Relaxed structures: In2Ga6P7As

In In2Ga6P7As, one Ga atom in 18 (site 5 of 6) was replaced by Si or Sn. All runs used one cell of 48 atoms, in which the atoms and the lattice relaxed.

In2Ga6P7As (R3m), relaxed in r2SCAN:
{"group": "R3m", "cell": {"a": 3.951, "c": 77.75}, "sites": [["As", "3a", 0, 0, 0.7812], ["Ga", "3a", 0, 0, 0.1254], ["Ga", "3a", 0, 0, 0.2508], ["Ga", "3a", 0, 0, 0.6242], ["Ga", "3a", 0, 0, 0.7497], ["Ga", "3a", 0, 0, 0.8774], ["Ga", "3a", 0, 0, 0.9976], ["In", "3a", 0, 0, 0.3739], ["In", "3a", 0, 0, 0.5016], ["P", "3a", 0, 0, 0.0279], ["P", "3a", 0, 0, 0.1555], ["P", "3a", 0, 0, 0.2812], ["P", "3a", 0, 0, 0.4067], ["P", "3a", 0, 0, 0.5344], ["P", "3a", 0, 0, 0.6546], ["P", "3a", 0, 0, 0.9078]]}

In2Ga6P7As (R3m), relaxed in PBEsol:
{"group": "R3m", "cell": {"a": 3.94, "c": 77.506}, "sites": [["As", "3a", 0, 0, 0.7812], ["Ga", "3a", 0, 0, 0.1254], ["Ga", "3a", 0, 0, 0.2508], ["Ga", "3a", 0, 0, 0.6242], ["Ga", "3a", 0, 0, 0.7496], ["Ga", "3a", 0, 0, 0.8774], ["Ga", "3a", 0, 0, 0.9976], ["In", "3a", 0, 0, 0.3739], ["In", "3a", 0, 0, 0.5016], ["P", "3a", 0, 0, 0.0279], ["P", "3a", 0, 0, 0.1556], ["P", "3a", 0, 0, 0.2812], ["P", "3a", 0, 0, 0.4066], ["P", "3a", 0, 0, 0.5344], ["P", "3a", 0, 0, 0.6546], ["P", "3a", 0, 0, 0.9078]]}

In2Ga6P7As (R3m), relaxed in r2SCAN+D3(BJ):
{"group": "R3m", "cell": {"a": 3.933, "c": 77.414}, "sites": [["As", "3a", 0, 0, 0.2188], ["Ga", "3a", 0, 0, 0.0024], ["Ga", "3a", 0, 0, 0.1226], ["Ga", "3a", 0, 0, 0.2503], ["Ga", "3a", 0, 0, 0.3758], ["Ga", "3a", 0, 0, 0.7492], ["Ga", "3a", 0, 0, 0.8746], ["In", "3a", 0, 0, 0.4984], ["In", "3a", 0, 0, 0.6261], ["P", "3a", 0, 0, 0.0922], ["P", "3a", 0, 0, 0.3454], ["P", "3a", 0, 0, 0.4656], ["P", "3a", 0, 0, 0.5933], ["P", "3a", 0, 0, 0.7188], ["P", "3a", 0, 0, 0.8445], ["P", "3a", 0, 0, 0.9722]]}

Si substituting for Ga (site 5 of 6) in In2Ga6P7As (R3m), 1 in 18, relaxed in r2SCAN:
48
Lattice="-5.9298 -3.4235 -0.0013 5.9407 -3.4425 0.0006 1.9807 1.1436 25.7842" pbc="T T T"
P -1.97 -3.428 2.129
P 1.984 -3.439 2.13
P 5.938 -3.441 2.131
In 0.004 -4.579 3.116
In -1.98 -1.143 3.116
In 1.977 -1.149 3.108
P 0.01 -4.576 5.668
P -1.974 -1.139 5.668
P 1.982 -1.147 5.663
Ga -3.952 -2.284 6.412
Ga 0.003 -2.289 6.412
Ga 3.959 -2.293 6.413
As -3.95 -2.283 8.867
As 0.004 -2.289 8.868
As 3.962 -2.292 8.868
Ga -1.974 -3.43 9.713
Ga 1.983 -3.437 9.701
Ga -0.001 -0.001 9.701
P -1.968 -3.427 12.07
P 1.988 -3.433 12.052
P 0.005 0.003 12.052
In 0.015 -4.58 13.034
In 3.965 -4.576 13.035
In 1.975 -1.15 13.035
P 0.029 -4.583 15.595
P 3.97 -4.562 15.596
P 1.97 -1.153 15.597
Ga -3.927 -2.295 16.314
Ga -0.02 -2.302 16.315
Ga 3.962 -2.266 16.316
P -3.874 -2.318 18.701
P -0.064 -2.328 18.702
P 3.969 -2.208 18.702
Si -1.971 -3.429 19.408
Ga 1.986 -3.435 19.42
Ga 0.002 0.001 19.42
P -1.967 -3.426 21.683
P 1.989 -3.433 21.758
P 0.006 0.003 21.758
Ga 0.021 -4.583 22.468
Ga 3.966 -4.569 22.469
Ga 1.972 -1.152 22.468
P 0.002 -4.569 24.824
P -1.972 -1.15 24.824
P 1.994 -1.139 24.824
Ga 1.985 -5.721 25.564
Ga 0.01 -2.285 25.564
Ga 3.962 -2.299 25.565

Si substituting for Ga (site 5 of 6) in In2Ga6P7As (R3m), 1 in 18, relaxed in PBEsol:
48
Lattice="-5.9162 -3.4157 -0.0031 5.9242 -3.4297 0.0016 1.9822 1.1444 25.6973" pbc="T T T"
P -1.965 -3.418 2.123
P 1.978 -3.428 2.124
P 5.922 -3.427 2.126
In 0.004 -4.565 3.107
In -1.974 -1.139 3.107
In 1.973 -1.144 3.098
P 0.01 -4.562 5.646
P 3.956 -4.565 5.647
P 1.978 -1.142 5.64
Ga -3.942 -2.278 6.381
Ga 0.004 -2.281 6.382
Ga 3.95 -2.284 6.384
As -3.939 -2.277 8.833
As 0.004 -2.281 8.835
As 3.952 -2.282 8.837
Ga -1.969 -3.42 9.682
Ga 1.978 -3.425 9.669
Ga 0 0 9.669
P -1.962 -3.416 12.034
P 1.984 -3.421 12.015
P 0.007 0.004 12.015
In 0.016 -4.565 12.993
In 3.956 -4.558 12.995
In 1.972 -1.145 12.994
P 0.031 -4.568 15.542
P 3.961 -4.544 15.544
P 1.967 -1.148 15.544
Ga -3.914 -2.289 16.253
Ga -0.017 -2.293 16.255
Ga 3.955 -2.255 16.256
P -3.866 -2.31 18.635
P -0.054 -2.314 18.636
P 3.96 -2.202 18.638
Si -1.961 -3.415 19.339
Ga 1.986 -3.42 19.355
Ga 0.008 0.005 19.355
P -1.959 -3.414 21.613
P 1.988 -3.419 21.688
P 0.01 0.006 21.688
Ga 0.023 -4.565 22.391
Ga 3.96 -4.552 22.393
Ga 1.973 -1.144 22.392
P 0.006 -4.551 24.742
P -1.961 -1.144 24.742
P 1.996 -1.131 24.743
Ga 1.984 -5.699 25.476
Ga 0.017 -2.274 25.476
Ga 3.958 -2.287 25.478

Si substituting for Ga (site 5 of 6) in In2Ga6P7As (R3m), 1 in 18, relaxed in r2SCAN+D3(BJ):
48
Lattice="-5.9026 -3.4079 0.0009 5.9131 -3.4261 -0.0004 1.9648 1.1344 25.6561" pbc="T T T"
P -1.962 -3.413 2.117
P 1.974 -3.424 2.116
P 5.909 -3.425 2.116
In 0.003 -4.558 3.103
In -1.971 -1.138 3.103
In 1.967 -1.144 3.093
P 0.008 -4.556 5.642
P 3.946 -4.561 5.641
P 1.971 -1.142 5.635
Ga -3.936 -2.275 6.381
Ga 0.001 -2.279 6.38
Ga 3.939 -2.283 6.38
As -3.934 -2.274 8.825
As 0.001 -2.279 8.824
As 3.941 -2.282 8.824
Ga -1.967 -3.416 9.668
Ga 1.971 -3.422 9.653
Ga -0.003 -0.002 9.653
P -1.962 -3.413 12.013
P 1.976 -3.419 11.993
P 0.002 0.001 11.993
In 0.012 -4.561 12.977
In 3.944 -4.555 12.977
In 1.963 -1.147 12.977
P 0.024 -4.564 15.523
P 3.947 -4.543 15.523
P 1.957 -1.15 15.524
Ga -3.913 -2.286 16.238
Ga -0.023 -2.293 16.237
Ga 3.941 -2.258 16.237
P -3.862 -2.309 18.612
P -0.069 -2.32 18.612
P 3.946 -2.202 18.611
Si -1.968 -3.416 19.312
Ga 1.97 -3.422 19.32
Ga -0.004 -0.003 19.32
P -1.964 -3.414 21.578
P 1.974 -3.42 21.648
P 0 -0.001 21.648
Ga 0.014 -4.564 22.353
Ga 3.942 -4.552 22.353
Ga 1.957 -1.15 22.353
P -0.006 -4.552 24.699
P -1.971 -1.149 24.699
P 1.978 -1.138 24.699
Ga 1.968 -5.698 25.433
Ga 0.003 -2.278 25.433
Ga 3.937 -2.293 25.433

Sn substituting for Ga (site 5 of 6) in In2Ga6P7As (R3m), 1 in 18, relaxed in r2SCAN:
48
Lattice="-5.9742 -3.4492 -0.0004 5.9738 -3.4484 0.0002 1.9929 1.1506 25.873" pbc="T T T"
P -1.992 -3.449 2.175
P 1.991 -3.448 2.176
P 0.001 -0.001 2.176
In 0 -4.598 3.142
In -1.991 -1.15 3.142
In 1.992 -1.149 3.145
P -0.001 -4.598 5.697
P -1.991 -1.15 5.697
P 1.992 -1.149 5.699
Ga 1.99 -5.747 6.437
Ga 0.001 -2.298 6.437
Ga 3.983 -2.3 6.437
As 1.989 -5.746 8.892
As 0.002 -2.298 8.892
As 3.983 -2.301 8.892
Ga -1.991 -3.449 9.71
Ga 1.992 -3.448 9.725
Ga 0.001 0 9.725
P -1.991 -3.449 12.059
P 1.991 -3.448 12.08
P 0 0 12.08
In -0.007 -4.594 13.036
In -1.991 -1.158 13.036
In 1.999 -1.145 13.037
P -0.015 -4.588 15.597
P -1.99 -1.168 15.597
P 2.01 -1.139 15.597
Ga 1.969 -5.733 16.314
Ga 0.026 -2.284 16.313
Ga 3.985 -2.325 16.314
P 1.836 -5.658 18.686
P 3.983 -2.478 18.686
P 0.156 -2.209 18.685
Sn -1.991 -3.449 19.385
Ga 1.991 -3.448 19.508
Ga 0 0 19.508
P -1.99 -3.448 21.926
P 1.992 -3.448 21.859
P 0.001 0.001 21.859
Ga 0.02 -4.608 22.607
Ga 3.984 -4.576 22.607
Ga 1.974 -1.159 22.607
P 0.003 -4.599 24.966
P 3.984 -4.595 24.966
P 1.991 -1.15 24.966
Ga -3.98 -2.3 25.696
Ga 0 -2.299 25.696
Ga 3.984 -2.297 25.697

Sn substituting for Ga (site 5 of 6) in In2Ga6P7As (R3m), 1 in 18, relaxed in PBEsol:
48
Lattice="-5.9464 -3.4332 -0.0027 5.9534 -3.4452 0.0014 1.991 1.1495 25.81" pbc="T T T"
P -1.98 -3.437 2.171
P 1.987 -3.44 2.173
P 0.002 0 2.173
In 0.002 -4.587 3.137
In -1.984 -1.146 3.137
In 1.983 -1.149 3.142
P 0.008 -4.583 5.679
P -1.979 -1.143 5.679
P 1.989 -1.146 5.682
Ga 1.99 -5.732 6.413
Ga 0.005 -2.291 6.413
Ga 3.971 -2.297 6.415
As 1.989 -5.731 8.866
As 0.006 -2.29 8.866
As 3.971 -2.298 8.868
Ga -1.98 -3.437 9.686
Ga 1.987 -3.441 9.701
Ga 0 0 9.701
P -1.974 -3.434 12.032
P 1.993 -3.437 12.051
P 0.006 0.004 12.051
In 0.003 -4.58 13.004
In -1.978 -1.149 13.004
In 1.994 -1.143 13.006
P -0.002 -4.574 15.554
P -1.976 -1.155 15.554
P 2.004 -1.137 15.556
Ga 1.974 -5.722 16.259
Ga 0.023 -2.281 16.259
Ga 3.972 -2.315 16.26
P 1.863 -5.65 18.631
P 3.978 -2.448 18.633
P 0.148 -2.208 18.631
Sn -1.971 -3.432 19.367
Ga 1.994 -3.437 19.46
Ga 0.008 0.004 19.46
P 1.995 -3.436 21.807
P 0.008 0.005 21.807
P -1.971 -3.432 21.894
Ga 0.033 -4.596 22.555
Ga 3.977 -4.56 22.556
Ga 1.968 -1.158 22.556
P 0.017 -4.581 24.908
P 3.982 -4.581 24.909
P 1.993 -1.144 24.909
Ga -3.954 -2.285 25.634
Ga 0.01 -2.288 25.634
Ga 3.978 -2.29 25.636

Sn substituting for Ga (site 5 of 6) in In2Ga6P7As (R3m), 1 in 18, relaxed in r2SCAN+D3(BJ):
48
Lattice="-5.946 -3.4329 -0.0002 5.9459 -3.4328 0.0001 1.9828 1.1448 25.7435" pbc="T T T"
P -1.983 -3.433 2.162
P 1.982 -3.432 2.163
P 0 -0.001 2.163
In -0.001 -4.577 3.129
In -1.982 -1.145 3.129
In 1.982 -1.144 3.132
P -0.001 -4.577 5.672
P -1.982 -1.145 5.672
P 1.983 -1.144 5.673
Ga 1.981 -5.72 6.402
Ga 0.001 -2.288 6.402
Ga 3.964 -2.29 6.403
As 1.98 -5.72 8.847
As 0.002 -2.287 8.847
As 3.964 -2.291 8.847
Ga -1.982 -3.433 9.66
Ga 1.982 -3.433 9.675
Ga 0 0 9.675
P -1.982 -3.433 11.999
P 1.982 -3.433 12.019
P 0 0 12.019
In -0.007 -4.573 12.975
In -1.982 -1.152 12.975
In 1.989 -1.14 12.975
P -0.015 -4.567 15.522
P -1.981 -1.162 15.522
P 1.999 -1.134 15.522
Ga 1.961 -5.708 16.229
Ga 0.023 -2.275 16.229
Ga 3.965 -2.313 16.229
P 1.832 -5.634 18.592
P 3.964 -2.462 18.592
P 0.151 -2.201 18.591
Sn -1.981 -3.433 19.29
Ga 1.982 -3.432 19.411
Ga 0 0 19.411
P -1.981 -3.432 21.817
P 1.983 -3.432 21.75
P 0.001 0 21.75
Ga 0.02 -4.588 22.492
Ga 3.965 -4.554 22.492
Ga 1.964 -1.155 22.492
P 0.002 -4.578 24.84
P 3.965 -4.575 24.84
P 1.982 -1.145 24.84
Ga -3.962 -2.289 25.565
Ga 0 -2.289 25.565
Ga 3.965 -2.287 25.565
